Relaxed structures: Ba

Hydrostatic pressure was applied to Ba. The atoms and the lattice relaxed at each pressure.

Ba (Im-3m), at 1.5 GPa, relaxed in revPBE (GPAW):
{"group": "Im-3m", "cell": {"a": 4.878}, "sites": [["Ba", "2a", 0, 0, 0]]}

Ba (Im-3m), at 1.5 GPa, relaxed in r2SCAN (our DFT code):
{"group": "Im-3m", "cell": {"a": 4.831}, "sites": [["Ba", "2a", 0, 0, 0]]}

Ba (Im-3m), at 1.5 GPa, relaxed in LDA (SIESTA):
{"group": "Im-3m", "cell": {"a": 4.482}, "sites": [["Ba", "2a", 0, 0, 0]]}

Ba (Im-3m), at 3 GPa, relaxed in revPBE (GPAW):
{"group": "Im-3m", "cell": {"a": 4.705}, "sites": [["Ba", "2a", 0, 0, 0]]}

Ba (Im-3m), at 3 GPa, relaxed in r2SCAN (our DFT code):
{"group": "Im-3m", "cell": {"a": 4.657}, "sites": [["Ba", "2a", 0, 0, 0]]}

Ba (Im-3m), at 3 GPa, relaxed in LDA (SIESTA):
{"group": "Im-3m", "cell": {"a": 4.361}, "sites": [["Ba", "2a", 0, 0, 0]]}

Ba (Im-3m), at 4.5 GPa, relaxed in PBEsol (our DFT code):
{"group": "Im-3m", "cell": {"a": 4.378}, "sites": [["Ba", "2a", 0, 0, 0]]}

Ba (Im-3m), at 4.5 GPa, relaxed in revPBE (GPAW):
{"group": "Im-3m", "cell": {"a": 4.573}, "sites": [["Ba", "2a", 0, 0, 0]]}

Ba (Im-3m), at 4.5 GPa, relaxed in r2SCAN (our DFT code):
{"group": "Im-3m", "cell": {"a": 4.526}, "sites": [["Ba", "2a", 0, 0, 0]]}

Ba (Im-3m), at 4.5 GPa, relaxed in LDA (SIESTA):
{"group": "Im-3m", "cell": {"a": 4.272}, "sites": [["Ba", "2a", 0, 0, 0]]}
